Relaxed structures: Au3Cd5

In Au3Cd5, one Cd atom in 20 (6-fold site) was replaced by Zn or Sn. All runs used one cell of 32 atoms, in which the atoms and the lattice relaxed.

Au3Cd5 (C2/c), relaxed in r2SCAN (our DFT code):
{"group": "C2/c", "cell": {"a": 12.032, "b": 10.774, "c": 5.467, "beta": 116.57}, "sites": [["Au", "4e", 0, 0.0014, 0.25], ["Au", "8f", 0.1649, 0.3354, 0.6569], ["Cd", "4e", 0, 0.4964, 0.75], ["Cd", "8f", 0.0795, 0.2246, 0.0755], ["Cd", "8f", 0.2248, 0.0798, 0.7242]]}

Au3Cd5 (C2/c), relaxed in PBEsol (our DFT code):
{"group": "C2/c", "cell": {"a": 11.913, "b": 10.679, "c": 5.388, "beta": 116.53}, "sites": [["Au", "4e", 0, 0.0016, 0.25], ["Au", "8f", 0.1661, 0.3342, 0.6574], ["Cd", "4e", 0, 0.4961, 0.75], ["Cd", "8f", 0.0784, 0.2255, 0.0746], ["Cd", "8f", 0.2259, 0.0788, 0.7282]]}

Au3Cd5 (C2/c), relaxed in HSE06 (our DFT code):
{"group": "C2/c", "cell": {"a": 12.06, "b": 10.831, "c": 5.46, "beta": 116.35}, "sites": [["Au", "4e", 0, 0.0018, 0.25], ["Au", "8f", 0.1656, 0.3343, 0.6558], ["Cd", "4e", 0, 0.4961, 0.75], ["Cd", "8f", 0.0789, 0.2245, 0.0737], ["Cd", "8f", 0.2249, 0.0789, 0.7252]]}

Zn substituting for Cd (6-fold site) in Au3Cd5 (C2/c), 1 in 20, relaxed in r2SCAN (our DFT code):
32
Lattice="5.3737 -5.3823 -2.7178 -5.3737 -5.3823 2.7178 0.0079 0 -10.8556" pbc="T T T"
Cd 2.965 -4.495 -10.853
Cd 0.896 -2.408 -10.863
Au 1.775 -7.13 -10.811
Au 0.004 -10.754 -9.502
Cd -0.002 -5.351 -9.432
Cd 2.985 -6.282 -8.154
Cd -2.956 -4.519 -8.174
Cd -0.84 -2.417 -8.186
Cd 0.89 -8.367 -8.144
Au -1.711 -7.114 -8.013
Au 1.725 -3.692 -7.955
Zn 0.005 -5.444 -6.785
Au 0.005 -0.012 -6.785
Au 1.721 -7.114 -5.557
Au -1.715 -3.692 -5.615
Cd -0.88 -8.367 -5.425
Cd -2.976 -6.282 -5.415
Cd 2.965 -4.519 -5.395
Cd 0.85 -2.417 -5.383
Au 0.006 -10.754 -4.067
Cd 0.012 -5.351 -4.138
Au -1.765 -7.13 -2.758
Cd 0.858 -8.33 -2.724
Cd 2.939 -6.235 -2.722
Cd -2.955 -4.495 -2.716
Au 1.763 -3.597 -2.699
Cd -0.886 -2.408 -2.707
Cd 0.001 -5.396 -1.357
Au 0.001 0.001 -1.357
Cd -0.856 -8.33 0.01
Cd -2.937 -6.235 0.008
Au -1.761 -3.597 -0.014

Zn substituting for Cd (6-fold site) in Au3Cd5 (C2/c), 1 in 20, relaxed in PBEsol (our DFT code):
32
Lattice="5.3205 -5.3353 -2.6758 -5.3205 -5.3353 2.6758 0.001 0 -10.7012" pbc="T T T"
Au 1.767 -7.086 -10.667
Cd 2.918 -4.467 -10.685
Cd 0.869 -2.395 -10.704
Au -0.004 -10.659 -9.366
Cd 0.002 -5.306 -9.301
Cd -2.92 -4.492 -8.061
Cd -0.825 -2.408 -8.066
Cd 0.862 -8.281 -8.026
Cd 2.938 -6.213 -8.027
Au -1.712 -7.065 -7.925
Au 1.723 -3.638 -7.861
Zn 0.001 -5.388 -6.688
Au 0.001 -0.015 -6.688
Au 1.713 -7.065 -5.452
Au -1.722 -3.638 -5.515
Cd -0.861 -8.281 -5.35
Cd -2.937 -6.213 -5.349
Cd 2.921 -4.492 -5.316
Cd 0.826 -2.408 -5.311
Cd -0.001 -5.306 -4.076
Au 0.005 -10.659 -4.01
Cd 0.838 -8.249 -2.685
Au -1.765 -7.086 -2.709
Cd 2.901 -6.171 -2.676
Cd -2.917 -4.467 -2.692
Au 1.753 -3.556 -2.657
Cd -0.868 -2.395 -2.673
Au 0 -10.669 -1.338
Cd 0 -5.352 -1.338
Cd -0.838 -8.249 0.01
Cd -2.901 -6.171 0.001
Au -1.753 -3.556 -0.018

Zn substituting for Cd (6-fold site) in Au3Cd5 (C2/c), 1 in 20, relaxed in optPBE-vdW (VASP):
32
Lattice="5.4618 -5.4694 -2.7532 -5.4618 -5.4694 2.7532 -0.0284 0 -11.0692" pbc="T T T"
Au 5.432 -5.465 -12.442
Cd 0.88 -2.441 -11.091
Au 1.768 -7.238 -11.024
Cd 2.983 -4.561 -11.042
Cd -0.038 -5.434 -9.619
Cd -3.04 -4.588 -8.35
Cd 0.879 -8.504 -8.315
Cd 3.021 -6.395 -8.303
Cd -0.882 -2.459 -8.343
Au -1.764 -7.224 -8.162
Au 1.729 -3.767 -8.112
Zn -0.018 -5.534 -6.918
Au -0.018 -0.009 -6.918
Au 1.728 -7.224 -5.674
Au -1.765 -3.767 -5.725
Cd -0.915 -8.504 -5.522
Cd -3.056 -6.395 -5.533
Cd 3.005 -4.588 -5.486
Cd 0.847 -2.459 -5.494
Cd 0.002 -5.434 -4.218
Cd 0.868 -8.462 -2.791
Au -1.803 -7.238 -2.812
Cd 2.988 -6.337 -2.753
Cd -3.019 -4.561 -2.794
Au 1.781 -3.658 -2.752
Cd -0.916 -2.441 -2.745
Au -0.004 -10.923 -1.384
Au -5.467 -5.465 -1.394
Cd -0.004 -5.488 -1.384
Cd -0.875 -8.462 0.024
Cd -2.995 -6.337 -0.014
Au -1.788 -3.658 -0.015

Zn substituting for Cd (6-fold site) in Au3Cd5 (C2/c), 1 in 20, relaxed in HSE06 (our DFT code):
32
Lattice="5.3963 -5.4141 -2.7067 -5.3963 -5.4141 2.7067 0.0011 0 -10.8247" pbc="T T T"
Au 1.787 -7.189 -10.792
Cd 2.969 -4.533 -10.815
Cd 0.881 -2.421 -10.829
Au -0.004 -10.818 -9.474
Cd 0.001 -5.386 -9.41
Cd -0.841 -2.433 -8.152
Cd 0.875 -8.412 -8.119
Cd 2.987 -6.303 -8.121
Cd -2.97 -4.557 -8.143
Au -1.736 -7.169 -8.021
Au 1.743 -3.691 -7.96
Zn 0.001 -5.472 -6.765
Au 0.001 -0.012 -6.765
Au -1.742 -3.691 -5.571
Au 1.737 -7.169 -5.51
Cd -0.874 -8.412 -5.412
Cd -2.986 -6.303 -5.41
Cd 2.971 -4.557 -5.388
Cd 0.842 -2.433 -5.378
Au 0.006 -10.818 -4.057
Cd 0.001 -5.386 -4.121
Cd 0.853 -8.383 -2.716
Au -1.785 -7.189 -2.738
Cd 2.953 -6.265 -2.713
Cd -2.968 -4.533 -2.716
Au 1.777 -3.612 -2.694
Cd -0.879 -2.421 -2.702
Au 0 -10.826 -1.353
Cd 0 -5.427 -1.353
Cd -0.852 -8.383 0.01
Cd -2.953 -6.265 0.007
Au -1.777 -3.612 -0.012

Sn substituting for Cd (6-fold site) in Au3Cd5 (C2/c), 1 in 20, relaxed in r2SCAN (our DFT code):
32
Lattice="5.201 -5.3033 -2.5052 -5.201 -5.3033 2.5052 -0.706 0 -11.4191" pbc="T T T"
Au 4.465 -5.379 -12.535
Cd 0.288 -2.361 -11.704
Au 0.964 -7.047 -11.613
Cd 2.308 -4.501 -10.84
Cd -0.478 -5.167 -10.042
Cd 0.382 -8.292 -8.89
Cd -3.549 -4.506 -8.858
Au -2.239 -7.08 -8.787
Cd -1.436 -2.351 -8.48
Au 1.261 -3.746 -8.21
Cd 2.645 -6.348 -8.019
Au -0.441 -10.553 -7.137
Sn -0.441 -5.688 -7.137
Cd -3.528 -6.348 -6.255
Au -2.143 -3.746 -6.064
Cd 0.554 -2.351 -5.794
Au 1.357 -7.08 -5.487
Cd -1.264 -8.292 -5.384
Cd 2.667 -4.506 -5.416
Cd -0.404 -5.167 -4.232
Cd -3.191 -4.501 -3.433
Au 1.453 -3.328 -3.121
Cd 0.811 -8.218 -2.902
Au -1.846 -7.047 -2.661
Cd 2.706 -5.893 -2.577
Cd -1.17 -2.361 -2.569
Au -5.348 -5.379 -1.739
Au -0.088 -10.509 -1.427
Cd -0.088 -5.126 -1.427
Cd -2.883 -5.893 -0.278
Cd -0.988 -8.218 0.047
Au -1.63 -3.328 0.266

Sn substituting for Cd (6-fold site) in Au3Cd5 (C2/c), 1 in 20, relaxed in PBEsol (our DFT code):
32
Lattice="5.2081 -5.273 -2.5329 -5.2081 -5.273 2.5329 -0.5083 0 -11.1331" pbc="T T T"
Au 4.638 -5.346 -12.296
Au 1.197 -7.017 -11.351
Cd 0.426 -2.348 -11.34
Cd 2.433 -4.486 -10.705
Cd -0.332 -5.202 -9.799
Cd 0.503 -8.225 -8.626
Au -2.108 -7.049 -8.522
Cd -3.371 -4.475 -8.523
Cd -1.234 -2.359 -8.259
Au 1.403 -3.695 -8.09
Cd 2.728 -6.267 -7.954
Au -0.318 -10.466 -6.958
Sn -0.318 -5.579 -6.958
Cd -3.364 -6.267 -5.962
Au -2.038 -3.695 -5.826
Cd 0.599 -2.359 -5.658
Au 1.473 -7.049 -5.395
Cd 2.735 -4.475 -5.393
Cd -1.138 -8.225 -5.291
Cd -0.304 -5.202 -4.118
Cd -3.069 -4.486 -3.212
Au 1.541 -3.326 -3.051
Cd 0.792 -8.165 -2.837
Au -1.833 -7.017 -2.565
Cd 2.716 -5.897 -2.63
Cd -1.061 -2.348 -2.577
Au -5.273 -5.346 -1.621
Au -0.064 -10.462 -1.392
Cd -0.064 -5.066 -1.392
Cd -2.843 -5.897 -0.154
Cd -0.919 -8.165 0.054
Au -1.668 -3.326 0.268

Sn substituting for Cd (6-fold site) in Au3Cd5 (C2/c), 1 in 20, relaxed in optPBE-vdW (VASP):
32
Lattice="5.2859 -5.3896 -2.532 -5.2859 -5.3896 2.532 -0.7714 0 -11.6534" pbc="T T T"
Au 4.509 -5.474 -12.769
Cd 0.237 -2.404 -11.927
Au 0.929 -7.156 -11.775
Cd 2.307 -4.567 -11.045
Cd -0.555 -5.203 -10.239
Cd 0.36 -8.427 -9.059
Cd -3.645 -4.58 -9.079
Au -2.321 -7.192 -9.017
Cd -1.506 -2.395 -8.673
Au 1.226 -3.791 -8.38
Cd 2.637 -6.436 -8.168
Au -0.482 -10.711 -7.283
Sn -0.482 -5.804 -7.283
Cd -3.601 -6.436 -6.399
Au -2.19 -3.791 -6.187
Cd 0.542 -2.395 -5.894
Cd -1.325 -8.427 -5.507
Au 1.356 -7.192 -5.55
Cd 2.681 -4.58 -5.488
Cd -0.409 -5.203 -4.328
Cd -3.271 -4.567 -3.521
Au 1.479 -3.4 -3.111
Cd 0.803 -8.352 -2.941
Au -1.893 -7.156 -2.791
Cd 2.76 -6.004 -2.567
Cd -1.202 -2.404 -2.64
Au -5.473 -5.474 -1.798
Au -0.096 -10.688 -1.457
Cd -0.096 -5.279 -1.457
Cd -2.953 -6.004 -0.346
Cd -0.996 -8.352 0.028
Au -1.672 -3.4 0.198

Sn substituting for Cd (6-fold site) in Au3Cd5 (C2/c), 1 in 20, relaxed in HSE06 (our DFT code):
32
Lattice="5.2458 -5.335 -2.5349 -5.2458 -5.335 2.5349 -0.6147 0 -11.3524" pbc="T T T"
Au 4.601 -5.41 -12.499
Au 1.073 -7.12 -11.585
Cd 0.38 -2.349 -11.605
Cd 2.374 -4.566 -10.885
Cd -0.444 -5.282 -9.991
Cd 0.462 -8.344 -8.792
Cd -3.483 -4.551 -8.75
Au -2.165 -7.161 -8.596
Cd -1.362 -2.37 -8.414
Au 1.323 -3.73 -8.265
Cd 2.703 -6.331 -8.087
Au -0.384 -10.604 -7.095
Sn -0.384 -5.603 -7.095
Cd -3.471 -6.331 -6.104
Au -2.092 -3.73 -5.926
Cd 0.594 -2.37 -5.776
Au 1.396 -7.161 -5.594
Cd -1.23 -8.344 -5.398
Cd 2.715 -4.551 -5.441
Cd -0.324 -5.282 -4.2
Cd -3.142 -4.566 -3.306
Au 1.496 -3.343 -3.129
Cd 0.831 -8.263 -2.947
Au -1.842 -7.12 -2.606
Cd 2.745 -5.935 -2.612
Cd -1.148 -2.349 -2.585
Au -5.37 -5.41 -1.691
Au -0.077 -10.551 -1.419
Cd -0.077 -5.124 -1.419
Cd -2.899 -5.935 -0.226
Cd -0.985 -8.263 0.109
Au -1.649 -3.343 0.291
